Computed properties of Sc2Ni6B (Fm-3m)

The starting structure is a calculated one from the Open Quantum Materials Database.

How was it computed?
Structure relaxed by r2SCAN in our DFT code. Relaxed separately: the hybrid HSE06 (our DFT code), PBEsol (our DFT code) and the machine-learned potential PET-OMat-S.

Computing times, on virtual CPUs of a shared AMD EPYC server
Method | k-points | One run
r2SCAN (our DFT code) | 7×7×7 | 25 s on 1 CPU
r2SCAN (VASP) | 7×7×7 | not given
PBEsol (our DFT code) | 7×7×7 | 20 s on 1 CPU
rMS-RPBEl (VASP) | 7×7×7 | not given
r2SCAN (our DFT code, second run) | 7×7×7 | 13 s on 1 CPU
HSE12s (our DFT code) | 7×7×7 | 47 s on 6 CPUs
HSE06 (our DFT code) | 7×7×7 | 50 s on 6 CPUs
PET-OMat-S | n/a | under 1 s on 1 CPU
One run is the wall time to compute the 9-atom cell from scratch, at fixed geometry with those k-points, plus any analysis of its bands, orbitals and charges, which differs between methods.

The properties listed below are for a state with no moment on Ni. HSE06 tends to make a metal's bands too wide and its moments too large, so a GGA is often nearer to measurement. The density of states is a broadened average over interpolated bands, and can be 20% or more from the value at the Fermi level itself.

Where are the atoms?
data_Sc2Ni6B
_symmetry_space_group_name_H-M 'Fm-3m'
_symmetry_Int_Tables_number 225
_cell_length_a 7.51
_cell_length_b 7.51
_cell_length_c 7.51
_cell_angle_alpha 90
_cell_angle_beta 90
_cell_angle_gamma 90
loop_
_atom_site_label
_atom_site_fract_x
_atom_site_fract_y
_atom_site_fract_z
B1 0 0 0
Sc1 0.25 0.25 0.25
Ni1 0 0 0.2614

What does the calculation predict?
Property | Method and value
Formation energy (eV/atom) | r2SCAN gives −0.494, HSE06 gives −0.502, PBEsol gives −0.533, PET-OMat-S gives −0.522
Volume per atom (Å³) | r2SCAN gives 11.77, HSE06 gives 11.79, PBEsol gives 11.62, PET-OMat-S gives 12.01
Bulk modulus (GPa) | PET-OMat-S gives 162
Density of states at E_F (states/eV per atom) | r2SCAN gives 0.69, HSE06 gives 0.64, PBEsol gives 0.70
Highest phonon at Γ (cm⁻¹) | HSE06 gives 602, PBEsol gives 626, PET-OMat-S gives 594

It has no band gap in r2SCAN, and the states at the Fermi level are mainly Ni d. It has none in HSE12s or HSE06 either.

What is known of its stability?
At 0 K, PBEsol finds it unstable against strain, though HSE06 finds no imaginary vibration at the zone centre.